Crystal record: InAl6P4Sb3 (Cm)

This crystal was derived from InGa6As4Sb3 (Cm; itself made from GaAs by substitution) by replacing As by P, then replacing Ga by Al.

How was it computed?
Structure relaxed by HSE06 in our DFT code. Relaxed separately: r2SCAN (our DFT code) and the machine-learned potential PET-OMat-S+D3(BJ).

Computing times, on virtual CPUs of a shared AMD EPYC server
Method | k-points | One run
HSE06 (our DFT code) | 5×5×2 | 2.8 min on 2 CPUs
r2SCAN (our DFT code) | 6×6×2 | 1.8 min on 1 CPU
r2SCAN+rVV10 (our DFT code) | 6×6×2 | 68 s on 1 CPU
TASK (VASP) | 6×6×2 | not given
DD-r2SCANH (VASP) | 4×4×1 | not given
PET-OMat-S+D3(BJ) | n/a | under 1 s on 1 CPU
One run is the wall time to compute the 14-atom cell from scratch, at fixed geometry with those k-points, plus any analysis of its bands, orbitals and charges, which differs between methods. One run of DD-r2SCANH (VASP) leaves out the run for its permittivity. Semilocal runs correct the energies, forces and stresses of HSE06 (our DFT code) for a coarse k-mesh, and a single run's time leaves them out.

Spin-orbit coupling is left out of the properties listed below, though the crystal holds Sb. The formation energy's elemental references include orthorhombic P. The HSE06 k-mesh is coarse, which can put its gap about 0.05 eV off.

Where are the atoms?
Monoclinic, Cm (No. 8), with a = 13.703 Å, b = 4.101 Å, c = 12.283 Å, β = 95.5°
Al 2a (0.0142, 0, 0.0182), 2a (0.6979, 0, 0.8474), 2a (0.4386, 0, 0.7209), 2a (0.1293, 0, 0.5722), 2a (0.8679, 0, 0.4272), 2a (0.5624, 0, 0.2946)
P 2a (0.6026, 0, 0.6726), 2a (0.0356, 0, 0.3955), 2a (0.4808, 0, 0.1136), 2a (0.1695, 0, 0.9448)
In 2a (0.2931, 0, 0.1152)
Sb 2a (0.3189, 0, 0.5412), 2a (0.7471, 0, 0.2492), 2a (0.8920, 0, 0.8374)

What does the calculation predict?
Property | HSE06 | r2SCAN | PET-OMat-S+D3(BJ)
Band gap (eV) | 0.90 | 0.62 | n/a
Formation energy (eV/atom) | −0.443 | −0.445 | −0.272
Volume per atom (Å³) | 24.54 | 24.62 | 24.20
Bulk modulus (GPa) | n/a | n/a | 66

In HSE06 the gap is direct. PBEsol in our DFT code disagrees on the band gap, giving 0.26 eV. LDA in the program GPAW disagrees on the band gap, giving 0.32 eV.

What is known of its stability?
At 0 K, HSE06 finds no imaginary vibration at the zone centre.